Relaxed structures: Hf2ZrTi2N5

Biaxial strain was applied to Hf2ZrTi2N5 in the (100) plane. Positive strain is tensile. Indices refer to the conventional cell of the ordered crystal (Imm2). The atoms and the rest of the lattice relaxed, so that the only stress is the imposed one.

Hf2ZrTi2N5 (Imm2), relaxed in LDA (SIESTA):
{"group": "Imm2", "cell": {"a": 3.1, "b": 4.392, "c": 15.489}, "sites": [["Hf", "2a", 0, 0, 0.8003], ["Hf", "2a", 0, 0, 0.9993], ["N", "2b", 0, 0.5, 0.2027], ["N", "2b", 0, 0.5, 0.4002], ["N", "2b", 0, 0.5, 0.6028], ["N", "2b", 0, 0.5, 0.7998], ["N", "2b", 0, 0.5, 0.9942], ["Ti", "2a", 0, 0, 0.2017], ["Ti", "2a", 0, 0, 0.398], ["Zr", "2a", 0, 0, 0.601]]}

Hf2ZrTi2N5 (Imm2), -1.6% biaxial strain in the (100) plane, relaxed in r2SCAN (VASP):
{"group": "Imm2", "cell": {"a": 3.171, "b": 4.369, "c": 15.43}, "sites": [["Hf", "2a", 0, 0, 0.8002], ["Hf", "2a", 0, 0, 0.9992], ["N", "2b", 0, 0.5, 0.2033], ["N", "2b", 0, 0.5, 0.4001], ["N", "2b", 0, 0.5, 0.6013], ["N", "2b", 0, 0.5, 0.7999], ["N", "2b", 0, 0.5, 0.9952], ["Ti", "2a", 0, 0, 0.2015], ["Ti", "2a", 0, 0, 0.3981], ["Zr", "2a", 0, 0, 0.6014]]}

Hf2ZrTi2N5 (Imm2), -1.6% biaxial strain in the (100) plane, relaxed in PBE (VASP):
{"group": "Imm2", "cell": {"a": 3.182, "b": 4.385, "c": 15.479}, "sites": [["Hf", "2a", 0, 0, 0.8001], ["Hf", "2a", 0, 0, 0.9993], ["N", "2b", 0, 0.5, 0.2028], ["N", "2b", 0, 0.5, 0.4001], ["N", "2b", 0, 0.5, 0.6018], ["N", "2b", 0, 0.5, 0.7998], ["N", "2b", 0, 0.5, 0.9951], ["Ti", "2a", 0, 0, 0.2016], ["Ti", "2a", 0, 0, 0.3981], ["Zr", "2a", 0, 0, 0.6012]]}

Hf2ZrTi2N5 (Imm2), -1.6% biaxial strain in the (100) plane, relaxed in LDA (SIESTA):
{"group": "Imm2", "cell": {"a": 3.133, "b": 4.322, "c": 15.241}, "sites": [["Hf", "2a", 0, 0, 0.8003], ["Hf", "2a", 0, 0, 0.9994], ["N", "2b", 0, 0.5, 0.2026], ["N", "2b", 0, 0.5, 0.4002], ["N", "2b", 0, 0.5, 0.6028], ["N", "2b", 0, 0.5, 0.7998], ["N", "2b", 0, 0.5, 0.9944], ["Ti", "2a", 0, 0, 0.2017], ["Ti", "2a", 0, 0, 0.398], ["Zr", "2a", 0, 0, 0.6008]]}

Hf2ZrTi2N5 (Imm2), -0.8% biaxial strain in the (100) plane, relaxed in r2SCAN (VASP):
{"group": "Imm2", "cell": {"a": 3.154, "b": 4.404, "c": 15.556}, "sites": [["Hf", "2a", 0, 0, 0.8002], ["Hf", "2a", 0, 0, 0.9991], ["N", "2b", 0, 0.5, 0.2034], ["N", "2b", 0, 0.5, 0.4001], ["N", "2b", 0, 0.5, 0.6013], ["N", "2b", 0, 0.5, 0.7999], ["N", "2b", 0, 0.5, 0.9951], ["Ti", "2a", 0, 0, 0.2015], ["Ti", "2a", 0, 0, 0.3981], ["Zr", "2a", 0, 0, 0.6014]]}

Hf2ZrTi2N5 (Imm2), -0.8% biaxial strain in the (100) plane, relaxed in PBE (VASP):
{"group": "Imm2", "cell": {"a": 3.165, "b": 4.42, "c": 15.605}, "sites": [["Hf", "2a", 0, 0, 0.8001], ["Hf", "2a", 0, 0, 0.9992], ["N", "2b", 0, 0.5, 0.2029], ["N", "2b", 0, 0.5, 0.4001], ["N", "2b", 0, 0.5, 0.6018], ["N", "2b", 0, 0.5, 0.7998], ["N", "2b", 0, 0.5, 0.9951], ["Ti", "2a", 0, 0, 0.2015], ["Ti", "2a", 0, 0, 0.3981], ["Zr", "2a", 0, 0, 0.6013]]}

Hf2ZrTi2N5 (Imm2), -0.8% biaxial strain in the (100) plane, relaxed in LDA (SIESTA):
{"group": "Imm2", "cell": {"a": 3.116, "b": 4.357, "c": 15.365}, "sites": [["Hf", "2a", 0, 0, 0.8003], ["Hf", "2a", 0, 0, 0.9994], ["N", "2b", 0, 0.5, 0.2026], ["N", "2b", 0, 0.5, 0.4002], ["N", "2b", 0, 0.5, 0.6028], ["N", "2b", 0, 0.5, 0.7998], ["N", "2b", 0, 0.5, 0.9943], ["Ti", "2a", 0, 0, 0.2017], ["Ti", "2a", 0, 0, 0.398], ["Zr", "2a", 0, 0, 0.6009]]}

Hf2ZrTi2N5 (Imm2), +0.8% biaxial strain in the (100) plane, relaxed in r2SCAN (VASP):
{"group": "Imm2", "cell": {"a": 3.123, "b": 4.475, "c": 15.806}, "sites": [["Hf", "2a", 0, 0, 0.8002], ["Hf", "2a", 0, 0, 0.9989], ["N", "2b", 0, 0.5, 0.2035], ["N", "2b", 0, 0.5, 0.4001], ["N", "2b", 0, 0.5, 0.6012], ["N", "2b", 0, 0.5, 0.7999], ["N", "2b", 0, 0.5, 0.995], ["Ti", "2a", 0, 0, 0.2013], ["Ti", "2a", 0, 0, 0.3982], ["Zr", "2a", 0, 0, 0.6016]]}

Hf2ZrTi2N5 (Imm2), +0.8% biaxial strain in the (100) plane, relaxed in PBE (VASP):
{"group": "Imm2", "cell": {"a": 3.134, "b": 4.491, "c": 15.857}, "sites": [["Hf", "2a", 0, 0, 0.8002], ["Hf", "2a", 0, 0, 0.9991], ["N", "2b", 0, 0.5, 0.203], ["N", "2b", 0, 0.5, 0.4001], ["N", "2b", 0, 0.5, 0.6018], ["N", "2b", 0, 0.5, 0.7998], ["N", "2b", 0, 0.5, 0.9949], ["Ti", "2a", 0, 0, 0.2014], ["Ti", "2a", 0, 0, 0.3982], ["Zr", "2a", 0, 0, 0.6015]]}

Hf2ZrTi2N5 (Imm2), +0.8% biaxial strain in the (100) plane, relaxed in LDA (SIESTA):
{"group": "Imm2", "cell": {"a": 3.084, "b": 4.427, "c": 15.612}, "sites": [["Hf", "2a", 0, 0, 0.8003], ["Hf", "2a", 0, 0, 0.9992], ["N", "2b", 0, 0.5, 0.2027], ["N", "2b", 0, 0.5, 0.4002], ["N", "2b", 0, 0.5, 0.6029], ["N", "2b", 0, 0.5, 0.7998], ["N", "2b", 0, 0.5, 0.9941], ["Ti", "2a", 0, 0, 0.2016], ["Ti", "2a", 0, 0, 0.398], ["Zr", "2a", 0, 0, 0.6011]]}

Hf2ZrTi2N5 (Imm2), +1.6% biaxial strain in the (100) plane, relaxed in r2SCAN (VASP):
{"group": "Imm2", "cell": {"a": 3.108, "b": 4.511, "c": 15.932}, "sites": [["Hf", "2a", 0, 0, 0.8002], ["Hf", "2a", 0, 0, 0.9989], ["N", "2b", 0, 0.5, 0.2036], ["N", "2b", 0, 0.5, 0.4001], ["N", "2b", 0, 0.5, 0.6012], ["N", "2b", 0, 0.5, 0.7999], ["N", "2b", 0, 0.5, 0.9949], ["Ti", "2a", 0, 0, 0.2012], ["Ti", "2a", 0, 0, 0.3983], ["Zr", "2a", 0, 0, 0.6017]]}

Hf2ZrTi2N5 (Imm2), +1.6% biaxial strain in the (100) plane, relaxed in PBE (VASP):
{"group": "Imm2", "cell": {"a": 3.118, "b": 4.527, "c": 15.983}, "sites": [["Hf", "2a", 0, 0, 0.8002], ["Hf", "2a", 0, 0, 0.999], ["N", "2b", 0, 0.5, 0.2031], ["N", "2b", 0, 0.5, 0.4001], ["N", "2b", 0, 0.5, 0.6018], ["N", "2b", 0, 0.5, 0.7999], ["N", "2b", 0, 0.5, 0.9949], ["Ti", "2a", 0, 0, 0.2013], ["Ti", "2a", 0, 0, 0.3983], ["Zr", "2a", 0, 0, 0.6015]]}

Hf2ZrTi2N5 (Imm2), +1.6% biaxial strain in the (100) plane, relaxed in LDA (SIESTA):
{"group": "Imm2", "cell": {"a": 3.069, "b": 4.462, "c": 15.736}, "sites": [["Hf", "2a", 0, 0, 0.8004], ["Hf", "2a", 0, 0, 0.9992], ["N", "2b", 0, 0.5, 0.2028], ["N", "2b", 0, 0.5, 0.4002], ["N", "2b", 0, 0.5, 0.6029], ["N", "2b", 0, 0.5, 0.7998], ["N", "2b", 0, 0.5, 0.9941], ["Ti", "2a", 0, 0, 0.2015], ["Ti", "2a", 0, 0, 0.398], ["Zr", "2a", 0, 0, 0.6012]]}

Hf2ZrTi2N5 (Imm2), +1.6% biaxial strain in the (100) plane, other dimensions held, relaxed in r2SCAN (VASP):
{"group": "Imm2", "cell": {"a": 3.138, "b": 4.511, "c": 15.932}, "sites": [["Hf", "2a", 0, 0, 0.8002], ["Hf", "2a", 0, 0, 0.9988], ["N", "2b", 0, 0.5, 0.2037], ["N", "2b", 0, 0.5, 0.4001], ["N", "2b", 0, 0.5, 0.6008], ["N", "2b", 0, 0.5, 0.7999], ["N", "2b", 0, 0.5, 0.9952], ["Ti", "2a", 0, 0, 0.2014], ["Ti", "2a", 0, 0, 0.3983], ["Zr", "2a", 0, 0, 0.6018]]}

Hf2ZrTi2N5 (Imm2), +1.6% biaxial strain in the (100) plane, other dimensions held, relaxed in PBE (VASP):
{"group": "Imm2", "cell": {"a": 3.149, "b": 4.527, "c": 15.983}, "sites": [["Hf", "2a", 0, 0, 0.8001], ["Hf", "2a", 0, 0, 0.9989], ["N", "2b", 0, 0.5, 0.2032], ["N", "2b", 0, 0.5, 0.4001], ["N", "2b", 0, 0.5, 0.6014], ["N", "2b", 0, 0.5, 0.7999], ["N", "2b", 0, 0.5, 0.9952], ["Ti", "2a", 0, 0, 0.2014], ["Ti", "2a", 0, 0, 0.3982], ["Zr", "2a", 0, 0, 0.6016]]}

Hf2ZrTi2N5 (Imm2), +1.6% biaxial strain in the (100) plane, other dimensions held, relaxed in LDA (SIESTA):
{"group": "Imm2", "cell": {"a": 3.1, "b": 4.462, "c": 15.736}, "sites": [["Hf", "2a", 0, 0, 0.8003], ["Hf", "2a", 0, 0, 0.9991], ["N", "2b", 0, 0.5, 0.2029], ["N", "2b", 0, 0.5, 0.4002], ["N", "2b", 0, 0.5, 0.6025], ["N", "2b", 0, 0.5, 0.7998], ["N", "2b", 0, 0.5, 0.9943], ["Ti", "2a", 0, 0, 0.2016], ["Ti", "2a", 0, 0, 0.3981], ["Zr", "2a", 0, 0, 0.6012]]}
